Crystal record: CaCdZnSe3 (P3m1)

CaCdZnSe3 was derived from MgCdZnTe3 (P3m1; itself made from CdTe by substitution) by replacing Te by Se, then replacing Mg by Ca.

PBEsol: plane-wave DFT (VASP), gave the structure
G0W0@PBEsol: many-body GW (VASP), at the PBEsol geometry
MACE-MPA-0: machine-learned potential, relaxed for itself

Computing times, on virtual CPUs of a shared Intel Xeon server
Method | k-points | One run
PBEsol (VASP) | 7×7×3 | not given
r2SCAN (GPAW) | 7×7×3 | 2.6 min on 2 CPUs
HSE06@PBE (GPAW) | 4×4×2 | 70 s on 2 CPUs
G0W0@PBEsol (VASP) | 3×3×1 | not given
MACE-MPA-0 | n/a | under 1 s on 1 CPU
One run is the wall time to compute the 6-atom cell from scratch, at fixed geometry with those k-points, plus any analysis of its bands, orbitals and charges, which differs between methods.

A machine-learned potential finds that this structure, once disturbed, distorts and gains at least 35 meV per atom. The G0W0@PBEsol gap is rough, as its k-mesh is coarse.

{"space_group": "P3m1 (No. 156)", "abc_angstrom": [4.256, 4.256, 10.731], "angles": [90, 90, 120], "sites": [["Ca", "1a", 0, 0, 0.99], ["Zn", "1c", 0.6667, 0.3333, 0.6576], ["Cd", "1b", 0.3333, 0.6667, 0.3461], ["Se", "1a", 0, 0, 0.7235], ["Se", "1c", 0.6667, 0.3333, 0.431], ["Se", "1b", 0.3333, 0.6667, 0.1017]]}

Property | Method and value
Band gap (eV) | PBEsol gives 0.91, G0W0@PBEsol gives 1.74
Formation energy (eV/atom) | PBEsol gives −0.917, MACE-MPA-0 gives −0.985
Volume per atom (Å³) | PBEsol gives 28.05, MACE-MPA-0 gives 30.00
Harmonic-mean electron mass (m_e) | PBEsol gives 0.112
Harmonic-mean hole mass (m_e) | PBEsol gives 0.49

In PBEsol the gap is nearly direct; the valence edge is mainly Se p; the conduction edge is mainly Zn s and Se s.

At 0 K, PBEsol finds almost no stiffness against one strain.